Relaxed structures: RuSi

In RuSi, a fraction x of the Si atoms was replaced by Ge. Every composition used one cell of 16 atoms with 8 of these sites, and the atoms and the lattice relaxed.

Ru4Si3Ge (R3), relaxed in HSE06:
{"group": "R3", "cell": {"a": 6.648, "c": 8.246}, "sites": [["Ge", "3a", 0, 0, 0.4111], ["Ru", "3a", 0, 0, 0.1192], ["Ru", "9b", 0.0833, 0.6688, 0.2944], ["Si", "9b", 0.0513, 0.273, 0.8622]]}

Ru2SiGe (P21), relaxed in HSE06:
{"group": "P2_1", "cell": {"a": 4.749, "b": 4.758, "c": 4.764, "beta": 91.0}, "sites": [["Ge", "2a", 0.1637, 0.911, 0.0891], ["Ru", "2a", 0.1306, 0.1239, 0.6172], ["Ru", "2a", 0.3737, 0.3791, 0.1265], ["Si", "2a", 0.3378, 0.586, 0.5829]]}

Ru8SiGe7 (R3), relaxed in PBEsol:
{"group": "R3", "cell": {"a": 6.82, "c": 16.603}, "sites": [["Ge", "3a", 0, 0, 0.2066], ["Ge", "9b", 0.1076, 0.7163, 0.5983], ["Ge", "9b", 0.1077, 0.7171, 0.0977], ["Ru", "3a", 0, 0, 0.0598], ["Ru", "3a", 0, 0, 0.5618], ["Ru", "9b", 0.006, 0.2503, 0.8121], ["Ru", "9b", 0.0091, 0.2559, 0.3136], ["Si", "3a", 0, 0, 0.707]]}

Ru8SiGe7 (R3), relaxed in r2SCAN:
{"group": "R3", "cell": {"a": 6.854, "c": 16.681}, "sites": [["Ge", "3a", 0, 0, 0.2071], ["Ge", "9b", 0.1082, 0.7178, 0.5982], ["Ge", "9b", 0.1082, 0.7183, 0.0975], ["Ru", "3a", 0, 0, 0.0609], ["Ru", "3a", 0, 0, 0.5631], ["Ru", "9b", 0.0031, 0.2487, 0.8116], ["Ru", "9b", 0.0059, 0.2542, 0.3132], ["Si", "3a", 0, 0, 0.7077]]}

RuGe (P213), relaxed in HSE06:
{"group": "P2_13", "cell": {"a": 4.827}, "sites": [["Ge", "4a", 0.0866, 0.5866, 0.9134], ["Ru", "4a", 0.1219, 0.1219, 0.1219]]}
